Crystal record: YScCuIn (F-43m)

This crystal was built from YScAgIn (F-43m) by replacing Ag by Cu.

Method
Our DFT code relaxed the cell in r2SCAN, with our DFT code's soft PAW datasets, plane waves to 500 eV, Gaussian smearing of 0.1 eV. A copy was also relaxed with PBEsol (our DFT code).

Computing times, on virtual CPUs of a shared AMD EPYC server
Method | k-points | One run
r2SCAN (our DFT code) | 10×10×10 | 37 s on 1 CPU
PBEsol (our DFT code) | 10×10×10 | 23 s on 1 CPU
TPSS (VASP) | 10×10×10 | not given
MGGAC (VASP) | 10×10×10 | not given
HSE06 (our DFT code) | 8×8×8 | 49 s on 4 CPUs
One run is the wall time to compute the 4-atom cell from scratch, at fixed geometry with those k-points, plus any analysis of its bands, orbitals and charges, which differs between methods.

The plasma energy is the unscreened one, from the bands' slopes on the Fermi surface, which was sampled on a fine grid of its own, and not on the k-mesh. It is not the plasmon's energy, which is shifted by transitions between bands. Among metals that have been measured, Drude fits to optical data mostly come within 10% of such values for simple and noble metals. They are up to about 40% lower for transition metals and their compounds, and lower still for strongly correlated ones. The product ρλ of resistivity and mean free path follows from the Fermi surface alone, which was sampled on a fine grid of its own, and not on the k-mesh. It assumes one mean free path λ for all electrons, and gives neither ρ nor λ by itself. The smaller it is, the less resistivity a thin film's or wire's surfaces add. As a guide to real films it is rough: among metals that have been measured, fits to resistivity against thickness match it for some, and are larger for most, at times tenfold. The k-mesh alone can make changes of about 3% in the density of states, so its trend here is hardly resolved.

Structure
The crystal is cubic (F-43m). Its primitive cell in extended XYZ format, in Å:
4
Lattice="0 3.5318 3.5318 3.5318 0 3.5318 3.5318 3.5318 0" pbc="T T T"
Sc 3.532 3.532 3.532
Y 0 0 0
Cu 5.298 5.298 5.298
In 1.766 1.766 1.766

Stability
At 0 K, PBEsol finds an imaginary vibration in a supercell of 32 atoms, which may only come from too few k-points.

Properties
Method | Formation energy (eV/atom) | Volume per atom (Å³) | Drude plasma energy (mean over directions), in eV | Resistivity times mean free path, ρλ (mean over directions), in 10⁻¹⁶ Ω m²
r2SCAN | −0.381 | 22.03 | 3.04 | 19.6
PBEsol | −0.329 | 21.34 | 2.75 | 18.7

It has no band gap in r2SCAN, and the states at the Fermi level are mainly Sc d and Y d. It has none in HSE06 either.